Computed properties of SnSiC4As8 (P-43m)

SnSiC4As8 was built from SiC2N4 (Pn-3m) by replacing 50% of the Si by Sn in an ordered pattern, then replacing N by As.

VASP relaxed the cell in r2SCAN, with PBE PAW potentials (C, Si, As, Sn_d), a 520 eV cutoff, Gaussian smearing of 0.1 eV. A copy was also relaxed with the machine-learned potential PET-OMat-S.

Computing times, on virtual CPUs of a shared Intel Xeon server
Method | k-points | One run
r2SCAN (VASP) | 4×4×4 | 5.1 min on 6 CPUs
r2SCAN+D3(BJ) (VASP) | 4×4×4 | 25 min on 2 CPUs
HSE06 (VASP) | 2×2×2 | 5 min on 8 CPUs
PET-OMat-S | n/a | under 1 s on 1 CPU
One run is the wall time to compute the 14-atom cell from scratch, at fixed geometry with those k-points, plus any analysis of its bands, orbitals and charges, which differs between methods.

A machine-learned potential finds that this structure, once disturbed, distorts and gains at least 663 meV per atom. The formation energy's elemental references include diamond-cubic C. The density of states is a broadened average over interpolated bands, and can be 20% or more from the value at the Fermi level itself.

The crystal is cubic (P-43m). Its primitive cell in extended XYZ format, in Å:
14
Lattice="10.2644 0 0 0 10.2644 0 0 0 10.2644" pbc="T T T"
C 7.605 7.605 7.605
C 7.605 2.659 2.659
C 2.659 2.659 7.605
C 2.659 7.605 2.659
As 8.604 8.604 8.604
As 6.589 6.589 6.589
As 6.589 3.675 3.675
As 8.604 1.661 1.661
As 1.661 1.661 8.604
As 3.675 3.675 6.589
As 3.675 6.589 3.675
As 1.661 8.604 1.661
Sn 0 0 0
Si 5.132 5.132 5.132

Method | Formation energy (eV/atom) | Volume per atom (Å³) | Density of states within 0.4 eV of E_F (states/eV per atom)
r2SCAN | 1.641 | 77.25 | 0.83
PET-OMat-S | 1.567 | 78.97 | n/a

It has no band gap in r2SCAN, and the states at the Fermi level are mainly As p. The hybrid M06-SX in the program VASP has no result, as it failed a test of convergence.

At 0 K, PET-OMat-S finds it unstable, with imaginary vibration at the zone centre (down to 221i cm⁻¹). In r2SCAN it is unstable against its elements.